AuAlTe2 (P3m1)

The starting structure is that of CdTe (Cmc2_1), with Cd replaced by equal parts of Au and Al in one ordered arrangement.

How was it computed?
The geometry is from PBEsol (420 eV cutoff) under symmetry constraints. Values from the machine-learned potential PET-OMat-S follow a separate relaxation.

Computing times, on virtual CPUs of a shared Intel Xeon (Granite Rapids) server
Method | k-points | One run
PBEsol | 10×10×5 | 62 s on 1 CPU
r2SCAN | 10×10×5 | 1.7 min on 1 CPU
PET-OMat-S | n/a | under 1 s on 1 CPU
One run is the wall time to compute the 4-atom cell from scratch, at fixed geometry with those k-points, plus any analysis of its bands, orbitals and charges, which differs between methods.

The density of states is a broadened average over interpolated bands, and can be 20% or more from the value at the Fermi level itself. The Fermi velocity is from interpolated bands, which at times puts it 10 to 20% too low.

Where are the atoms?
data_AuAlTe2
_symmetry_space_group_name_H-M 'P3m1'
_symmetry_Int_Tables_number 156
_cell_length_a 4.428
_cell_length_b 4.428
_cell_length_c 7.122
_cell_angle_alpha 90
_cell_angle_beta 90
_cell_angle_gamma 120
loop_
_atom_site_label
_atom_site_fract_x
_atom_site_fract_y
_atom_site_fract_z
Al1 0 0 0.9797
Te1 0.3333 0.6667 0.1289
Te2 0 0 0.6172
Au1 0.3333 0.6667 0.5242

What does the calculation predict?
Property | PBEsol | PET-OMat-S
Formation energy (eV/atom) | −0.133 | −0.218
Volume per atom (Å³) | 30.23 | 31.62
Bulk modulus (GPa) | n/a | 42
Density of states at E_F (states/eV per atom) | 0.27 | n/a
Highest phonon at Γ (cm⁻¹) | 311 | 302
Mean Fermi velocity (10⁵ m/s) | 3.2 | n/a

It has no band gap in PBEsol.

What is known of its stability?
At 0 K, PBEsol finds no imaginary vibration at the zone centre, though PET-OMat-S finds a vibration that is very soft or unstable.